Relaxed structures: Ge2BiSbTe5

Hydrostatic pressure was applied to Ge2BiSbTe5. The atoms and the lattice relaxed at each pressure.

Ge2BiSbTe5 (R3m), at 1.5 GPa, relaxed in rev-vdW-DF2 (VASP):
{"group": "R3m", "cell": {"a": 4.216, "c": 52.664}, "sites": [["Bi", "3a", 0, 0, 0.1008], ["Ge", "3a", 0, 0, 0.5083], ["Ge", "3a", 0, 0, 0.9084], ["Sb", "3a", 0, 0, 0.6896], ["Te", "3a", 0, 0, 0.2024], ["Te", "3a", 0, 0, 0.3951], ["Te", "3a", 0, 0, 0.6022], ["Te", "3a", 0, 0, 0.8031], ["Te", "3a", 0, 0, 0.99]]}

Ge2BiSbTe5 (R3m), at 3 GPa, relaxed in rev-vdW-DF2 (VASP):
{"group": "R3m", "cell": {"a": 4.174, "c": 52.017}, "sites": [["Bi", "3a", 0, 0, 0.101], ["Ge", "3a", 0, 0, 0.5084], ["Ge", "3a", 0, 0, 0.9082], ["Sb", "3a", 0, 0, 0.6891], ["Te", "3a", 0, 0, 0.203], ["Te", "3a", 0, 0, 0.3949], ["Te", "3a", 0, 0, 0.6025], ["Te", "3a", 0, 0, 0.804], ["Te", "3a", 0, 0, 0.9889]]}

Ge2BiSbTe5 (R3m), at 6 GPa, relaxed in rev-vdW-DF2 (VASP):
{"group": "R3m", "cell": {"a": 4.086, "c": 51.375}, "sites": [["Bi", "3a", 0, 0, 0.1011], ["Ge", "3a", 0, 0, 0.5086], ["Ge", "3a", 0, 0, 0.908], ["Sb", "3a", 0, 0, 0.6882], ["Te", "3a", 0, 0, 0.2039], ["Te", "3a", 0, 0, 0.3946], ["Te", "3a", 0, 0, 0.603], ["Te", "3a", 0, 0, 0.8053], ["Te", "3a", 0, 0, 0.9873]]}
